Relaxed structures: WSSe

Sheets with different numbers of layers were taken from layered WSSe, stacked as in the bulk. Each sheet stands free in vacuum, and its atoms and in-plane lattice relaxed.

WSSe (Cm), relaxed in r2SCAN+D3(BJ) (VASP):
{"group": "Cm", "cell": {"a": 27.317, "b": 3.237, "c": 6.678, "beta": 101.11}, "sites": [["S", "2a", 0.0474, 0.5, 0.8623], ["S", "2a", 0.3183, 0, 0.8749], ["S", "2a", 0.3524, 0, 0.4582], ["S", "2a", 0.415, 0.5, 0.0735], ["S", "2a", 0.45, 0.5, 0.6583], ["Se", "2a", 0.0126, 0.5, 0.2977], ["Se", "2a", 0.1153, 0, 0.4943], ["Se", "2a", 0.1495, 0, 0.0394], ["Se", "2a", 0.2177, 0.5, 0.693], ["Se", "2a", 0.2534, 0.5, 0.2407], ["W", "2a", 0.0977, 0.5, 0.1999], ["W", "2a", 0.2008, 0, 0.3985], ["W", "2a", 0.3033, 0.5, 0.6018], ["W", "2a", 0.4004, 0, 0.7998], ["W", "2a", 0.4977, 0.5, 0.0008]]}

WSSe (Cm), relaxed in rev-vdW-DF2 (Quantum ESPRESSO):
{"group": "Cm", "cell": {"a": 27.334, "b": 3.24, "c": 6.684, "beta": 101.1}, "sites": [["S", "2a", 0.0476, 0.5, 0.8603], ["S", "2a", 0.318, 0, 0.8767], ["S", "2a", 0.3525, 0, 0.4561], ["S", "2a", 0.4148, 0.5, 0.0755], ["S", "2a", 0.4501, 0.5, 0.6564], ["Se", "2a", 0.0124, 0.5, 0.2999], ["Se", "2a", 0.1151, 0, 0.4968], ["Se", "2a", 0.1497, 0, 0.0372], ["Se", "2a", 0.2175, 0.5, 0.6953], ["Se", "2a", 0.2536, 0.5, 0.2384], ["W", "2a", 0.0978, 0.5, 0.2], ["W", "2a", 0.2008, 0, 0.3985], ["W", "2a", 0.3032, 0.5, 0.6016], ["W", "2a", 0.4005, 0, 0.7998], ["W", "2a", 0.4977, 0.5, 0.0007]]}

A sheet of WSSe (Cm), 1 layer, relaxed in r2SCAN+D3(BJ) (VASP):
15
Lattice="14.095 0.0002 0 -0.3718 3.2157 0 0 0 16.4866" pbc="T T F"
Se 7.379 0.853 6.517
S 4.396 2.138 6.644
Se 10.064 2.793 6.559
S 1.847 0.213 6.672
S 13.034 1.507 6.743
W 5.487 0.634 8.19
W 2.586 1.928 8.209
W 8.142 2.571 8.205
W 0.052 0.006 8.262
W 11.178 1.292 8.257
S 4.416 2.14 9.742
S 1.903 0.22 9.774
Se 7.358 0.851 9.877
Se 10.003 2.786 9.915
Se 13.037 1.507 9.973

A sheet of WSSe (Cm), 1 layer, relaxed in rev-vdW-DF2 (Quantum ESPRESSO):
15
Lattice="14.0805 0 0 -0.3715 3.2129 0 0 0 16.4866" pbc="T T F"
Se 7.372 0.852 6.5
Se 10.053 2.79 6.542
S 4.393 2.136 6.629
S 1.844 0.213 6.656
S 13.019 1.505 6.726
W 5.484 0.634 8.19
W 2.584 1.927 8.209
W 8.134 2.568 8.206
W 0.05 0.006 8.26
W 11.165 1.291 8.258
S 1.901 0.22 9.788
S 4.413 2.138 9.757
Se 7.351 0.85 9.897
Se 9.992 2.783 9.934
Se 13.023 1.506 9.989

A sheet of WSSe (Cm), 2 layers, relaxed in r2SCAN+D3(BJ) (VASP):
30
Lattice="14.0934 0.0003 0 -0.3717 3.2153 0 0 0 22.8823" pbc="T T F"
Se 7.368 0.852 6.501
Se 10.062 2.792 6.534
S 4.385 2.136 6.643
S 1.846 0.213 6.674
S 13.037 1.507 6.73
W 5.481 0.634 8.183
W 11.175 1.292 8.233
W 2.58 1.927 8.214
W 8.142 2.57 8.182
W 0.048 0.006 8.255
S 4.414 2.139 9.74
S 1.893 0.219 9.778
Se 7.363 0.851 9.853
Se 10.005 2.786 9.891
Se 13.024 1.506 9.959
Se 5.46 0.631 12.934
S 2.484 1.916 13.046
Se 8.141 2.57 12.98
S 11.112 1.285 13.144
S 13.658 3.208 13.072
W 3.568 0.413 14.597
W 0.673 1.707 14.609
W 6.222 2.348 14.622
W 9.262 1.071 14.669
W 11.86 3 14.659
S 2.495 1.918 16.148
S 13.71 3.214 16.172
Se 5.435 0.628 16.292
Se 8.088 2.564 16.329
Se 11.128 1.287 16.373

A sheet of WSSe (Cm), 2 layers, relaxed in rev-vdW-DF2 (Quantum ESPRESSO):
30
Lattice="14.0912 0 0 -0.3717 3.2153 0 0 0 22.8823" pbc="T T F"
Se 7.368 0.852 6.483
Se 10.06 2.792 6.516
S 4.386 2.136 6.627
S 1.846 0.213 6.659
S 13.034 1.507 6.713
W 5.483 0.634 8.182
W 11.173 1.292 8.232
W 2.579 1.927 8.213
W 8.142 2.57 8.181
W 0.047 0.005 8.254
S 1.892 0.219 9.795
S 4.415 2.14 9.755
Se 7.363 0.851 9.872
Se 10.003 2.786 9.91
Se 13.021 1.505 9.977
Se 5.459 0.631 12.915
S 2.485 1.916 13.03
Se 8.139 2.57 12.963
S 11.108 1.284 13.127
S 13.656 3.208 13.056
W 3.569 0.413 14.598
W 0.672 1.707 14.609
W 6.22 2.348 14.623
W 9.259 1.07 14.671
W 11.856 3 14.658
S 2.496 1.918 16.163
S 13.707 3.214 16.186
Se 5.434 0.628 16.311
Se 8.085 2.564 16.348
Se 11.125 1.286 16.39
